Computed properties of CuBiO4 (I-4)

CuBiO4 was built from CuAsO4 (I-4) by replacing As by Bi.

Method
The geometry is from r2SCAN (VASP, 520 eV cutoff) under symmetry constraints. Single-point runs followed with the hybrid HSE06 (VASP). Values from PBEsol (VASP) follow a separate relaxation.

Computing times, on virtual CPUs of a shared AMD EPYC server
Method | k-points | One run
r2SCAN (VASP) | 6×6×6 | not given
PBEsol (VASP) | 6×6×6 | not given
LAK (VASP) | 6×6×6 | not given
mTASK (VASP) | 6×6×6 | not given
HSE06 (VASP) | 4×4×4 | not given
r2SCANh (VASP) | 4×4×4 | not given
PBEsol+DMFT (w2dynamics) | 10×10×10 | 10 min on 8 CPUs
One run is the wall time to compute the 6-atom cell from scratch, at fixed geometry with those k-points, plus any analysis of its bands, orbitals and charges, which differs between methods. DMFT's k-points and times are for primitive cells, which can have fewer atoms, and one run covers its bands and all the iterations of its loop.

A machine-learned potential finds that this structure, once disturbed, distorts and gains at least 87 meV per atom. Spin-orbit coupling is left out of the properties listed below, though the crystal holds Bi.

Properties
Band gap (eV): r2SCAN gives 0.53, HSE06 gives 1.70, PBEsol gives 0.11
Formation energy (eV/atom): r2SCAN gives −0.503, PBEsol gives −0.473
Volume per atom (Å³): r2SCAN gives 14.26, PBEsol gives 13.95
Harmonic-mean electron mass (m_e): r2SCAN gives 0.566
Highest TO phonon at Γ (cm⁻¹): PBEsol gives 610

In r2SCAN the gap is indirect; the valence edge is mainly O p; the conduction edge is mainly O p. In GPAW, PBEsol gives a band gap of 0.20 eV (while in VASP it gives 0.11 eV) and a formation energy of −0.424 eV/atom (while in VASP it gives −0.473 eV/atom). mTASK in the program VASP disagrees on the harmonic-mean electron mass, giving 0.771 m_e. Dynamical mean-field theory (PBEsol+DMFT in w2dynamics; U = 9.4 eV and J = 0.98 eV on Cu d; a static U of 8 eV on O p) describes the paramagnet at 600 K. Such results depend on U and J, and a gap is typically 0.6 eV off. The paramagnet is an insulator, whose states are 14% Cu d just below the gap and 29% just above. It has a gap of about 1.6 eV and no large unscreened d moment.

Stability
At 0 K, PBEsol finds it unstable against strain.

Structure
The crystal is tetragonal (I-4). Its primitive cell in POSCAR format:
CuBiO4
1.0
-2.8681 2.8681 2.6007
2.8681 -2.8681 2.6007
2.8681 2.8681 -2.6007
O Cu Bi
4 1 1
Direct
0.1647 0.7305 0.8893
0.2695 0.1588 0.4343
0.8412 0.2754 0.1107
0.7246 0.8353 0.5657
0 0 0
0.25 0.75 0.5